Relaxed structures: AlB3N4

In AlB3N4, every N atom was replaced by P or As. Each began in the structure of AlB3N4, and the atoms and the lattice relaxed within its symmetry.

AlB3N4 (Imm2), unstable to distortion according to a learned potential, relaxed in r2SCAN+D3(BJ) (VASP):
{"group": "Imm2", "cell": {"a": 2.633, "b": 12.809, "c": 4.692}, "sites": [["Al", "2a", 0, 0, 0.0198], ["B", "2b", 0, 0.5, 0.0161], ["B", "4d", 0, 0.2494, 0.3192], ["N", "2a", 0, 0, 0.38], ["N", "2b", 0, 0.5, 0.3066], ["N", "4d", 0, 0.2516, 0.6529]]}

AlB3N4 (Imm2), unstable to distortion according to a learned potential, relaxed in PBE+D4 (CP2K):
{"group": "Imm2", "cell": {"a": 2.639, "b": 12.574, "c": 4.699}, "sites": [["Al", "2a", 0, 0, 0.0197], ["B", "2b", 0, 0.5, 0.0158], ["B", "4d", 0, 0.2493, 0.3193], ["N", "2a", 0, 0, 0.3797], ["N", "2b", 0, 0.5, 0.3072], ["N", "4d", 0, 0.2518, 0.6529]]}

AlB3P4 (Imm2), unstable to distortion according to a learned potential, relaxed in r2SCAN+D3(BJ) (VASP):
{"group": "Imm2", "cell": {"a": 3.34, "b": 14.609, "c": 5.966}, "sites": [["Al", "2a", 0, 0, 0.9759], ["B", "2b", 0, 0.5, 0.9885], ["B", "4d", 0, 0.2496, 0.6815], ["P", "2a", 0, 0, 0.618], ["P", "2b", 0, 0.5, 0.6908], ["P", "4d", 0, 0.2509, 0.3487]]}

AlB3P4 (Imm2), unstable to distortion according to a learned potential, relaxed in PBE+D4 (CP2K):
{"group": "Imm2", "cell": {"a": 3.338, "b": 13.641, "c": 5.974}, "sites": [["Al", "2a", 0, 0, 0.9692], ["B", "2b", 0, 0.5, 0.983], ["B", "4d", 0, 0.2491, 0.6875], ["P", "2a", 0, 0, 0.6111], ["P", "2b", 0, 0.5, 0.6859], ["P", "4d", 0, 0.2522, 0.3546]]}

AlB3As4 (Imm2), unstable to distortion according to a learned potential, relaxed in r2SCAN+D3(BJ) (VASP):
{"group": "Imm2", "cell": {"a": 3.505, "b": 15.086, "c": 6.235}, "sites": [["Al", "2a", 0, 0, 0.0206], ["As", "2a", 0, 0, 0.3769], ["As", "2b", 0, 0.5, 0.3108], ["As", "4d", 0, 0.2512, 0.6533], ["B", "2b", 0, 0.5, 0.0104], ["B", "4d", 0, 0.2495, 0.3206]]}

AlB3As4 (Imm2), unstable to distortion according to a learned potential, relaxed in PBE+D4 (CP2K) (doubtful: it relaxed to a cell whose proportions differ from the given one's by over 8%):
{"group": "Imm2", "cell": {"a": 3.515, "b": 14.023, "c": 6.27}, "sites": [["Al", "2a", 0, 0, 0.0287], ["As", "2a", 0, 0, 0.3852], ["As", "2b", 0, 0.5, 0.3167], ["As", "4d", 0, 0.2544, 0.6462], ["B", "2b", 0, 0.5, 0.0172], ["B", "4d", 0, 0.249, 0.3133]]}
